RhCo2Ni2 (Immm)

This crystal was modelled from RhCo4 (Immm; itself made from Co by substitution) by replacing 50% of the Co by Ni in an ordered pattern.

We optimised the atoms and lattice with plane-wave PBEsol in VASP, keeping the symmetry. We then ran r2SCAN+rVV10 (VASP) and all-electron LDA (FLEUR) on the result. For comparison we relaxed it with the machine-learned potential MACE-MPA-0.

Computing times, on virtual CPUs of a shared server
Method | k-points | One run
PBEsol (VASP) | 14×14×14 | not given
LDA (FLEUR) | 14×14×14 | 12 min on 8 CPUs
r2SCAN+rVV10 (VASP) | 14×14×14 | not given
MACE-MPA-0 | n/a | under 1 s on 1 CPU
One run is the wall time to compute the 5-atom cell from scratch, at fixed geometry with those k-points, plus any analysis of its bands, orbitals and charges, which differs between methods.

The density of states is a broadened average over interpolated bands, and can be 20% or more from the value at the Fermi level itself. Bulk RhCo2Ni2 was computed with parallel spins. At its relaxed geometry under PBEsol, the lower of two antiparallel starts ends within 15 meV per magnetic atom, so the true order is left open.

data_RhCo2Ni2
_symmetry_space_group_name_H-M 'Immm'
_symmetry_Int_Tables_number 71
_cell_length_a 2.521
_cell_length_b 3.523
_cell_length_c 12.553
_cell_angle_alpha 90
_cell_angle_beta 90
_cell_angle_gamma 90
loop_
_atom_site_label
_atom_site_fract_x
_atom_site_fract_y
_atom_site_fract_z
Ni1 0 0 0.3952
Co1 0 0 0.2046
Rh1 0 0 0

At 0 K, MACE-MPA-0 finds no imaginary vibration in a supercell of 80 atoms. In PBEsol it is unstable against its elements.

Property | Method and value
Formation energy (eV/atom) | PBEsol gives 0.044, MACE-MPA-0 gives 0.038
Spin moment per atom (μB) | PBEsol gives 1.09, r2SCAN+rVV10 gives 1.21, LDA gives 1.02
Volume per atom (Å³) | PBEsol gives 11.15, MACE-MPA-0 gives 11.79
Bulk modulus (GPa) | MACE-MPA-0 gives 208
Density of states within 0.4 eV of E_F (states/eV per atom) | PBEsol gives 1.29, r2SCAN+rVV10 gives 0.98, LDA gives 1.40

It has no band gap in PBEsol, and the states at the Fermi level are mainly Co d, Ni d and Rh d.